Crystal record: Tl2NiZrTe4 (I-42m)

This crystal was built from Tl2NiSnTe4 (I-42m; itself made from Tl2MnGeTe4 by substitution) by replacing Sn by Zr.

GPAW relaxed the cell in PBEsol, with GPAW's PBE PAW data sets, plane waves to 600 eV, Gaussian smearing of 0.1 eV. That geometry also served for revPBE (VASP). A copy was also relaxed with the machine-learned potential PET-OMat-S and r2SCAN (VASP).

Computing times, on virtual CPUs of a shared server
Method | k-points | One run
PBEsol (GPAW) | 7×7×7 | 2.3 min on 8 CPUs
revPBE (VASP) | 7×7×7 | not given
r2SCAN (VASP) | 7×7×7 | not given
PET-OMat-S | n/a | under 1 s on 1 CPU
One run is the wall time to compute the 8-atom cell from scratch, at fixed geometry with those k-points, plus any analysis of its bands, orbitals and charges, which differs between methods.

A machine-learned potential finds that this structure, once disturbed, distorts and gains at least 32 meV per atom. The density of states is a broadened average over interpolated bands, and can be 20% or more from the value at the Fermi level itself. The spins were started parallel, and another order may lie lower.

The crystal is tetragonal (I-42m). Its primitive cell in POSCAR format:
Tl2NiZrTe4
1.0
-4.1528 4.1528 3.3097
4.1528 -4.1528 3.3097
4.1528 4.1528 -3.3097
Ni Zr Te Tl
1 1 4 2
Direct
0.5 0.5 0
0 0 0
0.8947 0.8947 0.3473
0.5474 0.5474 0.6527
0.1053 0.4526 0
0.4526 0.1053 0
0 0.5 0.5
0.5 0 0.5

Formation energy (eV/atom): PBEsol gives −0.271, PET-OMat-S gives −0.341
Spin moment per atom (μB): PBEsol gives 0.15, r2SCAN gives 0.25, revPBE gives 0.21
Volume per atom (Å³): PBEsol gives 28.54, PET-OMat-S gives 31.61
Density of states at E_F (states/eV per atom): PBEsol gives 0.89, revPBE gives 0.74

It has no band gap in PBEsol, and the states at the Fermi level are mainly Ni d and Te p.

At 0 K, PET-OMat-S finds a vibration that is very soft or unstable.